Orthorhombic ErFeSn4 from first principles

The starting structure is that of BaIrIn4 (Pmma), with Ba replaced by Er, Ir replaced by Fe, and In replaced by Sn.

Method
VASP relaxed the atoms and the lattice in PBE, with PBE PAW potentials (Fe_pv, Sn_d, Er_3), a 520 eV cutoff, Gaussian smearing of 0.1 eV and 3×6×4 k-points along the computed cell's own vectors. The spins are collinear and spin–orbit coupling is left out, so no moment has an orbital part. An atom's moment is the part within a sphere round it, so the atoms' moments needn't add up to the cell's. In a test, such moments on V to Ni lay typically 0.2 to 0.4 μB from measured ordered moments. In a test, a search of spin orders like the one below ended with antiparallel spins for three in four known antiferromagnets, and with parallel ones for seven in eight ferromagnets.

Computing times, on virtual CPUs of a shared server
Method | k-points | Work | Runs | Total CPU time
PBE (VASP) | 3×6×4 | 1 cell of 12 atoms, relaxed | 8 | 9.4 h
A total includes any relaxation, mostly from another method's geometry, and further runs for band edges, spin states, other properties or references, whose cells and meshes can differ.

A machine-learned potential finds that the relaxed structure, once disturbed, distorts and gains about 69 meV per atom or more. The atoms moved far, or the cell changed much in shape, as it relaxed. So its bonds may not be those of the starting structure. The 4f electrons of Er are frozen in the core, as in Er³⁺, so no computed moment includes theirs. By Hund's rules the free ion has 9 μB, from spin and orbit together, and a crystal's field can lower that. The PBE formation energy is against the pure elements, each relaxed by the same method, and has no fitted corrections. In a test on known compounds, such values lay typically 0.05 eV per atom from measured enthalpies, and over 0.18 in one case of ten. It doesn't show whether the crystal is stable against other compounds.

Structure
The crystal is orthorhombic, Pmma (No. 51), with a = 9.586 Å, b = 4.185 Å, c = 7.176 Å. These and the sites are of the conventional cell, and the computed one has 12 atoms.

Element | Site | Position | Spin moment in PBE, without the 4f electrons of Er (μB)
Fe | 2e | 1/4, 0, 0.1542 | 1.82
Sn | 2f | 3/4, 1/2, 0.0887 | −0.07
Sn | 4j | 0.0839, 1/2, 0.3171 | −0.02
Sn | 2a | 0, 0, 0 | −0.02
Er | 2e | 1/4, 0, 0.5866 | −0.01

Results
Net spin moment of the 12-atom cell, without the 4f electrons of Er: PBE gives 3.37 μB
Formation energy: PBE gives −0.065 eV/atom
Volume: PBE gives 23.99 Å³ per atom

In PBE the state given has parallel spins, and no gap or one of under 0.1 eV. Its spins started with sizes of 3 μB on Fe. The crystal was first relaxed from a start with parallel spins, and two other patterns of signs were then tried at that geometry. The first state is the one given. The nearest other had antiparallel spins that cancel, and lay 24 meV per atom of Fe above it. An order that wasn't tried may lie lower. The relaxation kept the symmetry of the atoms and their starting spins. Any distortions of under 0.02 Å were then averaged out.